Computed properties of ZrSn3Se8 (Cm)

ZrSn3Se8 was modelled from SnS2 (P63mc) by replacing 25% of the Sn by Zr in an ordered pattern, then replacing S by Se.

How was it computed?
Structure relaxed by r2SCAN+D3(BJ) in the program VASP. Relaxed separately: rev-vdW-DF2 (VASP).

Computing times, on virtual CPUs of a shared Intel Xeon server
Method | k-points | One run
r2SCAN+D3(BJ) (VASP) | 9×6×9 | 4.9 min on 16 CPUs
rev-vdW-DF2 (VASP) | 9×6×9 | 4 min on 12 CPUs
One run is the wall time to compute the 12-atom cell from scratch, at fixed geometry with those k-points, plus any analysis of its bands, orbitals and charges, which differs between methods.

The density of states is a broadened average over interpolated bands, and can be 20% or more from the value at the Fermi level itself.

What does the calculation predict?
Method | Formation energy (eV/atom) | Volume per atom (Å³) | Density of states within 0.4 eV of E_F (states/eV per atom)
r2SCAN+D3(BJ) | −0.692 | 26.28 | 0.26
rev-vdW-DF2 | −0.565 | 26.19 | 0.33

It has no band gap in r2SCAN+D3(BJ), and the states at the Fermi level are mainly Se p.

Where are the atoms?
The crystal is monoclinic (Cm). Its primitive cell in fractional coordinates:
a, b, c = 3.809, 6.651, 12.993 Å; α, β, γ = 104.21°, 98.43°, 90°
Se 0.9369 0.9375 0.8738
Se 0.437 0.4298 0.874
Se 0.6864 0.6891 0.3728
Se 0.1868 0.1905 0.3737
Se 0.8131 0.1437 0.6261
Se 0.3131 0.6453 0.6262
Se 0.063 0.7321 0.1259
Se 0.5636 0.2329 0.1271
Zr 0.0015 0.3351 0.003
Sn 0.4989 0.8297 0.9977
Sn 0.2497 0.9172 0.4995
Sn 0.7501 0.4171 0.5002